Relaxed structures: In2MnFeO6

Biaxial strain was applied to In2MnFeO6 in the (0001) plane. Positive strain is tensile. The atoms and the rest of the lattice relaxed, so that the only stress is the imposed one.

In2MnFeO6 (P-6m2), spin-polarized, relaxed in PBEsol (VASP):
{"group": "P-6m2", "cell": {"a": 3.35, "c": 12.028}, "sites": [["Fe", "1c", "1/3", "2/3", 0], ["In", "2i", "2/3", "1/3", 0.2522], ["Mn", "1b", 0, 0, 0.5], ["O", "1e", "2/3", "1/3", 0], ["O", "1f", "2/3", "1/3", 0.5], ["O", "2g", 0, 0, 0.3423], ["O", "2h", "1/3", "2/3", 0.1693]]}

In2MnFeO6 (P-6m2), +1.5% biaxial strain in the (0001) plane, spin-polarized, relaxed in PBEsol (VASP):
{"group": "P-6m2", "cell": {"a": 3.4, "c": 11.839}, "sites": [["Fe", "1c", "1/3", "2/3", 0], ["In", "2i", "2/3", "1/3", 0.2517], ["Mn", "1b", 0, 0, 0.5], ["O", "1e", "2/3", "1/3", 0], ["O", "1f", "2/3", "1/3", 0.5], ["O", "2g", 0, 0, 0.3403], ["O", "2h", "1/3", "2/3", 0.1697]]}

In2MnFeO6 (P-6m2), +3% biaxial strain in the (0001) plane, spin-polarized, relaxed in PBEsol (VASP):
{"group": "P-6m2", "cell": {"a": 3.45, "c": 11.65}, "sites": [["Fe", "1c", "1/3", "2/3", 0], ["In", "2i", "2/3", "1/3", 0.2511], ["Mn", "1b", 0, 0, 0.5], ["O", "1e", "2/3", "1/3", 0], ["O", "1f", "2/3", "1/3", 0.5], ["O", "2g", 0, 0, 0.3383], ["O", "2h", "1/3", "2/3", 0.1704]]}

In2MnFeO6 (P-6m2), +3% biaxial strain in the (0001) plane, other dimensions held, spin-polarized, relaxed in PBEsol (VASP):
{"group": "P-6m2", "cell": {"a": 3.45, "c": 12.028}, "sites": [["Fe", "1c", "1/3", "2/3", 0], ["In", "2i", "2/3", "1/3", 0.2526], ["Mn", "1b", 0, 0, 0.5], ["O", "1e", "2/3", "1/3", 0], ["O", "1f", "2/3", "1/3", 0.5], ["O", "2g", 0, 0, 0.3412], ["O", "2h", "1/3", "2/3", 0.1709]]}
